Relaxed structures: InGaO3

Hydrostatic pressure was applied to InGaO3. The atoms and the lattice relaxed at each pressure.

InGaO3 (C2/m), at 4 GPa, relaxed in r2SCAN:
{"group": "C2/m", "cell": {"a": 11.127, "b": 3.113, "c": 6.684, "beta": 103.76}, "sites": [["Ga", "4i", 0.1576, 0.5, 0.3498], ["In", "4i", 0.1279, 0, 0.8356], ["O", "4i", 0.0046, 0.5, 0.7901], ["O", "4i", 0.1593, 0, 0.528], ["O", "4i", 0.2123, 0, 0.1569]]}

InGaO3 (C2/m), at 8 GPa, relaxed in r2SCAN:
{"group": "C2/m", "cell": {"a": 11.022, "b": 3.09, "c": 6.625, "beta": 102.94}, "sites": [["Ga", "4i", 0.1581, 0.5, 0.3508], ["In", "4i", 0.1269, 0, 0.8387], ["O", "4i", 0.003, 0.5, 0.7926], ["O", "4i", 0.158, 0, 0.529], ["O", "4i", 0.2131, 0, 0.1583]]}

InGaO3 (C2/m), at 16 GPa, relaxed in r2SCAN:
{"group": "C2/m", "cell": {"a": 10.782, "b": 3.048, "c": 6.526, "beta": 100.73}, "sites": [["Ga", "4i", 0.1587, 0.5, 0.3551], ["In", "4i", 0.1248, 0, 0.8478], ["O", "4i", 0.001, 0.5, 0.2029], ["O", "4i", 0.155, 0, 0.5326], ["O", "4i", 0.2159, 0, 0.1615]]}

InGaO3 (C2/m), at 16 GPa, relaxed in PBEsol:
{"group": "C2/m", "cell": {"a": 10.719, "b": 3.05, "c": 6.509, "beta": 99.83}, "sites": [["Ga", "4i", 0.1589, 0.5, 0.3572], ["In", "4i", 0.1239, 0, 0.8522], ["O", "4i", 0.0024, 0.5, 0.2006], ["O", "4i", 0.1538, 0, 0.5347], ["O", "4i", 0.217, 0, 0.1627]]}
